Cubic Ag3NbS4 from first principles

Ag3NbS4 was derived from Tl3NbS4 (I-43m) by replacing Tl by Ag.

The geometry is from r2SCAN (our DFT code, 500 eV cutoff) under symmetry constraints. Single-point runs followed with the hybrid HSE06 (VASP). Values from PBEsol (our DFT code) follow a separate relaxation.

Computing times, on virtual CPUs of a shared AMD EPYC server
Method | k-points | One run
r2SCAN (our DFT code) | 5×5×5 | 24 s on 1 CPU
PBEsol (our DFT code) | 5×5×5 | 13 s on 1 CPU
r2SCAN+rVV10 (our DFT code) | 5×5×5 | 11 s on 1 CPU
MGGAC (VASP) | 5×5×5 | not given
HSE06 (VASP) | 3×3×3 | not given
DD-r2SCANH+SOC (our DFT code) | 3×3×3 | 3.1 min on 2 CPUs
One run is the wall time to compute the 8-atom cell from scratch, at fixed geometry with those k-points, plus any analysis of its bands, orbitals and charges, which differs between methods. One run of DD-r2SCANH+SOC (our DFT code) leaves out the run for its permittivity.

A machine-learned potential finds that this structure, once disturbed, distorts and gains at least 118 meV per atom. The formation energy's elemental references include the S8 molecule.

{"space_group": "I-43m (No. 217)", "abc_angstrom": [6.797, 6.797, 6.797], "angles": [90, 90, 90], "sites": [["S", "8c", 0.3047, 0.3047, 0.3047], ["Nb", "2a", 0, 0, 0], ["Ag", "6b", 0, 0, 0.5]]}

Property | r2SCAN | HSE06 | PBEsol
Band gap (eV) | 1.38 | 1.87 | 0.79
Formation energy (eV/atom) | −0.452 | n/a | −0.312
Volume per atom (Å³) | 19.63 | n/a | 18.17
Mean static permittivity | 26.3 | n/a | n/a
Harmonic-mean electron mass (m_e) | 0.580 | n/a | 0.476
Harmonic-mean hole mass (m_e) | 1.02 | n/a | 0.82

In r2SCAN the gap is indirect; the valence edge is mainly S p; the conduction edge is mainly Ag s, Nb d and S s. MGGAC in the program VASP disagrees on the harmonic-mean electron mass, giving 1.715 m_e. AM05 in the program VASP disagrees on the harmonic-mean electron mass, giving 0.924 m_e.

At 0 K, r2SCAN finds no imaginary vibration at the zone centre, though PBEsol finds it unstable against strain.